Relaxed structures: Ba3HfZr2O9

In Ba3HfZr2O9, a fraction x of the Zr atoms was replaced by Ti. Every composition used one cell of 15 atoms with 2 of these sites, and the atoms and the lattice relaxed.

Ba3HfZr2O9 (P-3m1), relaxed in r2SCAN (our DFT code):
{"group": "P-3m1", "cell": {"a": 5.934, "c": 7.267}, "sites": [["Ba", "1a", 0, 0, 0], ["Ba", "2d", "1/3", "2/3", 0.3331], ["Hf", "1b", 0, 0, 0.5], ["O", "3e", 0, 0.5, 0], ["O", "6i", 0.166, 0.3319, 0.6657], ["Zr", "2d", "1/3", "2/3", 0.8323]]}

Ba3HfZr2O9 (P-3m1), relaxed in r2SCAN+D3(BJ)-ATM (our DFT code):
{"group": "P-3m1", "cell": {"a": 5.922, "c": 7.253}, "sites": [["Ba", "1a", 0, 0, 0], ["Ba", "2d", "1/3", "2/3", 0.3331], ["Hf", "1b", 0, 0, 0.5], ["O", "3e", 0, 0.5, 0], ["O", "6i", 0.166, 0.3319, 0.6658], ["Zr", "2d", "1/3", "2/3", 0.8323]]}

Ba3HfZr2O9 (P-3m1), relaxed in LDA (SIESTA):
{"group": "P-3m1", "cell": {"a": 5.858, "c": 7.175}, "sites": [["Ba", "1a", 0, 0, 0], ["Ba", "2d", "1/3", "2/3", 0.3332], ["Hf", "1b", 0, 0, 0.5], ["O", "3e", 0, 0.5, 0], ["O", "6i", 0.1657, 0.3313, 0.6654], ["Zr", "2d", "1/3", "2/3", 0.832]]}

Ba3HfZrTiO9 (P3m1), relaxed in PBEsol (our DFT code):
{"group": "P3m1", "cell": {"a": 5.797, "c": 7.105}, "sites": [["Ba", "1a", 0, 0, 0.9973], ["Ba", "1b", "1/3", "2/3", 0.3334], ["Ba", "1c", "2/3", "1/3", 0.6694], ["Hf", "1a", 0, 0, 0.5063], ["O", "3d", 0.0108, 0.5054, 0.9929], ["O", "3d", 0.1714, 0.3428, 0.6729], ["O", "3d", 0.3323, 0.1662, 0.3341], ["Ti", "1b", "1/3", "2/3", 0.8326], ["Zr", "1c", "2/3", "1/3", 0.1613]]}

Ba3HfZrTiO9 (P3m1), relaxed in r2SCAN+D3(BJ)-ATM (our DFT code):
{"group": "P3m1", "cell": {"a": 5.817, "c": 7.13}, "sites": [["Ba", "1a", 0, 0, 0.9972], ["Ba", "1b", "1/3", "2/3", 0.3336], ["Ba", "1c", "2/3", "1/3", 0.6694], ["Hf", "1a", 0, 0, 0.5061], ["O", "3d", 0.0109, 0.5054, 0.9929], ["O", "3d", 0.1713, 0.3427, 0.6726], ["O", "3d", 0.332, 0.166, 0.3343], ["Ti", "1b", "1/3", "2/3", 0.8326], ["Zr", "1c", "2/3", "1/3", 0.1616]]}

Ba3HfZrTiO9 (P3m1), relaxed in LDA (SIESTA):
{"group": "P3m1", "cell": {"a": 5.754, "c": 7.052}, "sites": [["Ba", "1a", 0, 0, 0.9979], ["Ba", "1b", "1/3", "2/3", 0.3334], ["Ba", "1c", "2/3", "1/3", 0.6688], ["Hf", "1a", 0, 0, 0.5065], ["O", "3d", 0.0111, 0.5055, 0.9928], ["O", "3d", 0.1712, 0.3425, 0.6725], ["O", "3d", 0.3315, 0.1657, 0.3348], ["Ti", "1b", "1/3", "2/3", 0.832], ["Zr", "1c", "2/3", "1/3", 0.1612]]}

Ba3HfTi2O9 (P-3m1), relaxed in r2SCAN+D3(BJ)-ATM (our DFT code):
{"group": "P-3m1", "cell": {"a": 5.718, "c": 7.01}, "sites": [["Ba", "1a", 0, 0, 0], ["Ba", "2d", "1/3", "2/3", 0.328], ["Hf", "1b", 0, 0, 0.5], ["O", "3e", 0, 0.5, 0], ["O", "6i", 0.1712, 0.3425, 0.6729], ["Ti", "2d", "1/3", "2/3", 0.8367]]}
